Relaxed structures: BaNi2SnSb

One point defect at a time was put into BaNi2SnSb: Sb vacancy; Ba vacancy. The perfect cell has 30 atoms. Its lattice was held, and the atoms relaxed.

BaNi2SnSb (P4/nmm), relaxed in PBEsol:
{"group": "P4/nmm", "origin": 2, "cell": {"a": 4.504, "c": 10.415}, "sites": [["Ba", "2c", 0.25, 0.25, 0.7583], ["Ni", "2a", 0.25, 0.75, 0], ["Ni", "2c", 0.25, 0.25, 0.3716], ["Sb", "2c", 0.25, 0.25, 0.1207], ["Sn", "2b", 0.25, 0.75, 0.5]]}

A neutral Sb vacancy in BaNi2SnSb (P4/nmm), 30-atom cell, relaxed in r2SCAN:
{"group": "Cmm2", "cell": {"a": 6.434, "b": 19.301, "c": 10.569}, "sites": [["Ba", "2a", 0, 0, 0.2267], ["Ba", "2b", 0, 0.5, 0.7734], ["Ba", "4e", 0, 0.1474, 0.7679], ["Ba", "4e", 0, 0.3296, 0.2489], ["Ni", "2a", 0, 0, 0.5918], ["Ni", "2b", 0, 0.5, 0.3631], ["Ni", "4c", 0.25, 0.25, 0.9957], ["Ni", "4e", 0, 0.167, 0.3784], ["Ni", "4e", 0, 0.3342, 0.6243], ["Ni", "8f", 0.1903, 0.3908, 0.0172], ["Sb", "2b", 0, 0.5, 0.1064], ["Sb", "4e", 0, 0.1667, 0.1191], ["Sb", "4e", 0, 0.3173, 0.8595], ["Sn", "4c", 0.25, 0.25, 0.5099], ["Sn", "8f", 0.2405, 0.4169, 0.4957]]}

A neutral Sb vacancy in BaNi2SnSb (P4/nmm), 30-atom cell, relaxed in PBEsol:
{"group": "Cmm2", "cell": {"a": 6.37, "b": 19.11, "c": 10.415}, "sites": [["Ba", "2a", 0, 0, 0.2259], ["Ba", "2b", 0, 0.5, 0.7733], ["Ba", "4e", 0, 0.1465, 0.7696], ["Ba", "4e", 0, 0.3301, 0.2485], ["Ni", "2a", 0, 0, 0.5989], ["Ni", "2b", 0, 0.5, 0.3603], ["Ni", "4c", 0.25, 0.25, 0.9976], ["Ni", "4e", 0, 0.1671, 0.3756], ["Ni", "4e", 0, 0.335, 0.6237], ["Ni", "8f", 0.1923, 0.3916, 0.0167], ["Sb", "2b", 0, 0.5, 0.1073], ["Sb", "4e", 0, 0.1671, 0.1213], ["Sb", "4e", 0, 0.3167, 0.8587], ["Sn", "4c", 0.25, 0.25, 0.5096], ["Sn", "8f", 0.2428, 0.4174, 0.4947]]}

A neutral Ba vacancy in BaNi2SnSb (P4/nmm), 30-atom cell, relaxed in r2SCAN:
{"group": "Cmm2", "cell": {"a": 6.434, "b": 19.301, "c": 10.569}, "sites": [["Ba", "2b", 0, 0.5, 0.7544], ["Ba", "4e", 0, 0.1664, 0.7577], ["Ba", "4e", 0, 0.3321, 0.2422], ["Ni", "2a", 0, 0, 0.6288], ["Ni", "2b", 0, 0.5, 0.3728], ["Ni", "4c", 0.25, 0.25, 0.0014], ["Ni", "4e", 0, 0.167, 0.3715], ["Ni", "4e", 0, 0.3346, 0.6242], ["Ni", "8f", 0.2439, 0.4199, 0.004], ["Sb", "2a", 0, 0, 0.8856], ["Sb", "2b", 0, 0.5, 0.1278], ["Sb", "4e", 0, 0.1625, 0.1194], ["Sb", "4e", 0, 0.334, 0.8839], ["Sn", "4c", 0.25, 0.25, 0.4999], ["Sn", "8f", 0.2435, 0.0817, 0.4932]]}

A neutral Ba vacancy in BaNi2SnSb (P4/nmm), 30-atom cell, relaxed in PBEsol:
{"group": "Cmm2", "cell": {"a": 6.37, "b": 19.11, "c": 10.415}, "sites": [["Ba", "2b", 0, 0.5, 0.7542], ["Ba", "4e", 0, 0.166, 0.7583], ["Ba", "4e", 0, 0.3312, 0.2413], ["Ni", "2a", 0, 0, 0.6317], ["Ni", "2b", 0, 0.5, 0.3744], ["Ni", "4c", 0.25, 0.25, 0.001], ["Ni", "4e", 0, 0.1675, 0.3692], ["Ni", "4e", 0, 0.3344, 0.6268], ["Ni", "8f", 0.2374, 0.4198, 0.0029], ["Sb", "2a", 0, 0, 0.8867], ["Sb", "2b", 0, 0.5, 0.1318], ["Sb", "4e", 0, 0.1613, 0.1189], ["Sb", "4e", 0, 0.3333, 0.8807], ["Sn", "4c", 0.25, 0.25, 0.5004], ["Sn", "8f", 0.2436, 0.0822, 0.4937]]}
